Relaxed structures: InBP2

In InBP2 at 4.5 GPa, every In atom was replaced by Al, Ga or Sb. Each began in the structure of InBP2, and the atoms and the lattice relaxed at 4.5 GPa within its symmetry.

AlBP2 (R3m), at 4.5 GPa, relaxed in PBEsol (VASP):
{"group": "R3m", "cell": {"a": 3.452, "c": 17.699}, "sites": [["Al", "3a", 0, 0, 0.9974], ["B", "3a", 0, 0, 0.4987], ["P", "3a", 0, 0, 0.3887], ["P", "3a", 0, 0, 0.8653]]}

GaBP2 (R3m), at 4.5 GPa, relaxed in PBEsol (VASP):
{"group": "R3m", "cell": {"a": 3.46, "c": 17.415}, "sites": [["B", "3a", 0, 0, 0.5011], ["Ga", "3a", 0, 0, 0.0021], ["P", "3a", 0, 0, 0.1342], ["P", "3a", 0, 0, 0.6125]]}

SbBP2 (R3m), at 4.5 GPa, relaxed in PBEsol (VASP):
{"group": "R3m", "cell": {"a": 3.096, "c": 23.746}, "sites": [["B", "3a", 0, 0, 0.5], ["P", "3a", 0, 0, 0.1388], ["P", "3a", 0, 0, 0.5812], ["Sb", "3a", 0, 0, 0.03]]}
